RePd5 (Cmmm)

RePd5 was derived from WPd5 (Cmmm) by replacing W by Re.

The geometry is from r2SCAN (VASP, 500 eV cutoff) under symmetry constraints. Single-point runs followed with RPA@r2SCAN (VASP). Values from PBEsol (GPAW) and the machine-learned potential SevenNet-l3i5 follow a separate relaxation.

Computing times, on virtual CPUs of a shared AMD EPYC server
Method | k-points | One run
r2SCAN (VASP) | 10×10×9 | not given
r2SCAN (GPAW) | 10×10×9 | 8.8 min on 8 CPUs
PBEsol (GPAW) | 10×10×9 | 2.1 min on 8 CPUs
r2SCAN-L (VASP) | 10×10×9 | not given
RPA@r2SCAN (VASP) | n/a | not given
SevenNet-l3i5 | n/a | under 1 s on 1 CPU
One run is the wall time to compute the 6-atom cell from scratch, at fixed geometry with those k-points, plus any analysis of its bands, orbitals and charges, which differs between methods. The RPA's time for a cell covers about twenty starts of its program, on the primitive cell and several k-meshes, which count as one run.

The RPA's numerical error is about 5 meV per atom in a crystal with a clear gap and 15 in one without, or at times three times that, so it doesn't resolve smaller differences. The density of states is a broadened average over interpolated bands, and can be 20% or more from the value at the Fermi level itself.

Orthorhombic, Cmmm (No. 65), with a = 3.900 Å, b = 11.685 Å, c = 3.894 Å
Pd 2c (0, 1/2, 1/2), 4i (0, 0.3411, 0), 4j (0, 0.1625, 1/2)
Re 2a (0, 0, 0)

Formation energy (eV/atom): r2SCAN gives 0.090, PBEsol gives 0.055, RPA@r2SCAN gives 0.083, SevenNet-l3i5 gives 0.046
Volume per atom (Å³): r2SCAN gives 14.79, PBEsol gives 14.46, SevenNet-l3i5 gives 15.31
Bulk modulus (GPa): SevenNet-l3i5 gives 201
Density of states at E_F (states/eV per atom): r2SCAN gives 0.88, PBEsol gives 0.93

It has no band gap in r2SCAN, and the states at the Fermi level are mainly Pd d and Re d.

At 0 K, SevenNet-l3i5 finds no imaginary vibration in a supercell of 48 atoms. In r2SCAN it is unstable against its elements.